Relaxed structures: Sn2PtS6

One point defect at a time was put into Sn2PtS6: S-on-Sn antisite; Pt vacancy; Sn-on-Pt antisite. The perfect cell has 36 atoms. Its lattice was held, and the atoms relaxed.

A neutral S-on-Sn antisite in Sn2PtS6 (P-3m1), 36-atom cell, relaxed in PBE+D3(BJ) (VASP):
36
Lattice="3.6306 -6.2885 0 3.6306 6.2885 0 0 0 16.4195" pbc="T T T"
Pt 5.438 -3.139 0.027
Pt 3.624 0.003 0.03
Pt 7.255 0.004 0.026
Pt 5.44 3.149 0.03
S 3.625 -4.189 1.204
S 1.81 -1.045 1.205
S 5.44 -1.045 1.205
S 3.62 2.102 1.224
S 3.649 -2.107 3.791
S 1.75 0.991 3.823
S 5.516 1.008 3.795
S 3.648 4.279 3.824
Sn 1.839 -3.172 5.257
S 0.047 -0.029 5.256
Sn 3.665 -0.006 5.255
Sn 1.826 3.137 5.285
S 3.647 -4.277 6.721
S 1.734 -1.001 6.689
S 5.529 -1.019 6.72
S 3.65 2.085 6.742
S 3.62 -2.092 9.603
S 1.807 1.049 9.616
S 5.44 1.049 9.618
S 3.624 4.195 9.616
Sn 5.439 -3.143 11.103
Sn 3.622 0.003 11.106
Sn 7.253 0.002 11.109
Sn 5.437 3.146 11.105
S 3.624 -4.186 12.597
S 1.809 -1.047 12.598
S 5.435 -1.049 12.597
S 3.622 2.099 12.599
S 3.622 -2.091 15.268
S 1.81 1.052 15.265
S 5.438 1.052 15.266
S 3.625 4.195 15.265

A neutral Pt vacancy in Sn2PtS6 (P-3m1), 36-atom cell, relaxed in PBE+D3(BJ) (VASP):
{"group": "C2", "cell": {"a": 12.577, "b": 7.261, "c": 16.42, "beta": 90.0}, "sites": [["Pt", "2a", 0, 0.5051, 0], ["Pt", "4c", 0.2324, 0.8031, 0.9951], ["S", "4c", 0.0778, 0.7383, 0.9189], ["S", "4c", 0.0787, 0.2362, 0.2303], ["S", "4c", 0.0793, 0.7399, 0.2319], ["S", "4c", 0.0858, 0.2368, 0.587], ["S", "4c", 0.0877, 0.7328, 0.5876], ["S", "4c", 0.1022, 0.241, 0.9368], ["S", "4c", 0.1402, 0.0721, 0.0397], ["S", "4c", 0.162, 0.4847, 0.4123], ["S", "4c", 0.1624, 0.9886, 0.4136], ["S", "4c", 0.1639, 0.539, 0.0721], ["S", "4c", 0.1706, 0.9836, 0.7681], ["S", "4c", 0.1733, 0.4805, 0.7697], ["Sn", "4c", 0.0045, 0.9859, 0.677], ["Sn", "4c", 0.0045, 0.4859, 0.6796], ["Sn", "4c", 0.2456, 0.2351, 0.3214], ["Sn", "4c", 0.246, 0.7358, 0.3235]]}

A neutral Sn-on-Pt antisite in Sn2PtS6 (P-3m1), 36-atom cell, relaxed in PBE+D3(BJ) (VASP):
{"group": "P-3m1", "cell": {"a": 7.261, "c": 16.42}, "sites": [["Pt", "3e", 0, 0.5, 0], ["S", "2d", "1/3", "2/3", 0.0727], ["S", "2d", "1/3", "2/3", 0.4157], ["S", "2d", "1/3", "2/3", 0.7638], ["S", "6i", 0.1658, 0.3316, 0.5842], ["S", "6i", 0.1671, 0.3342, 0.2342], ["S", "6i", 0.1773, 0.3546, 0.9223], ["Sn", "1a", 0, 0, 0], ["Sn", "2c", 0, 0, 0.3244], ["Sn", "6i", 0.0005, 0.5003, 0.6745]]}
